Relaxed structures: Mg4SeTe3

Biaxial strain was applied to Mg4SeTe3 in the (0001) plane. Positive strain is tensile. Indices refer to the conventional cell of the ordered crystal (P3m1). The atoms and the rest of the lattice relaxed, so that the only stress is the imposed one.

Mg4SeTe3 (P3m1), relaxed in LDA (VASP):
{"group": "P3m1", "cell": {"a": 4.433, "c": 14.39}, "sites": [["Mg", "1a", 0, 0, 0.2432], ["Mg", "1a", 0, 0, 0.7634], ["Mg", "1c", "2/3", "1/3", 0.503], ["Mg", "1c", "2/3", "1/3", 0.9835], ["Se", "1a", 0, 0, 0.9401], ["Te", "1a", 0, 0, 0.4356], ["Te", "1c", "2/3", "1/3", 0.1759], ["Te", "1c", "2/3", "1/3", 0.6953]]}

Mg4SeTe3 (P3m1), -0.5% biaxial strain in the (0001) plane, relaxed in LDA (VASP):
{"group": "P3m1", "cell": {"a": 4.411, "c": 14.459}, "sites": [["Mg", "1a", 0, 0, 0.2438], ["Mg", "1a", 0, 0, 0.7638], ["Mg", "1c", "2/3", "1/3", 0.5035], ["Mg", "1c", "2/3", "1/3", 0.9841], ["Se", "1a", 0, 0, 0.9396], ["Te", "1a", 0, 0, 0.4351], ["Te", "1c", "2/3", "1/3", 0.1755], ["Te", "1c", "2/3", "1/3", 0.6947]]}

Mg4SeTe3 (P3m1), -1% biaxial strain in the (0001) plane, relaxed in LDA (VASP):
{"group": "P3m1", "cell": {"a": 4.388, "c": 14.527}, "sites": [["Mg", "1a", 0, 0, 0.2444], ["Mg", "1a", 0, 0, 0.7641], ["Mg", "1c", "2/3", "1/3", 0.504], ["Mg", "1c", "2/3", "1/3", 0.9847], ["Se", "1a", 0, 0, 0.9391], ["Te", "1a", 0, 0, 0.4346], ["Te", "1c", "2/3", "1/3", 0.175], ["Te", "1c", "2/3", "1/3", 0.6941]]}

Mg4SeTe3 (P3m1), -1.5% biaxial strain in the (0001) plane, relaxed in LDA (VASP):
{"group": "P3m1", "cell": {"a": 4.366, "c": 14.594}, "sites": [["Mg", "1a", 0, 0, 0.2449], ["Mg", "1a", 0, 0, 0.7645], ["Mg", "1c", "2/3", "1/3", 0.5044], ["Mg", "1c", "2/3", "1/3", 0.9853], ["Se", "1a", 0, 0, 0.9387], ["Te", "1a", 0, 0, 0.4341], ["Te", "1c", "2/3", "1/3", 0.1746], ["Te", "1c", "2/3", "1/3", 0.6936]]}

Mg4SeTe3 (P3m1), -1.5% biaxial strain in the (0001) plane, other dimensions held, relaxed in LDA (VASP):
{"group": "P3m1", "cell": {"a": 4.366, "c": 14.39}, "sites": [["Mg", "1a", 0, 0, 0.2441], ["Mg", "1a", 0, 0, 0.7643], ["Mg", "1c", "2/3", "1/3", 0.5039], ["Mg", "1c", "2/3", "1/3", 0.984], ["Se", "1a", 0, 0, 0.9398], ["Te", "1a", 0, 0, 0.4347], ["Te", "1c", "2/3", "1/3", 0.1749], ["Te", "1c", "2/3", "1/3", 0.6944]]}
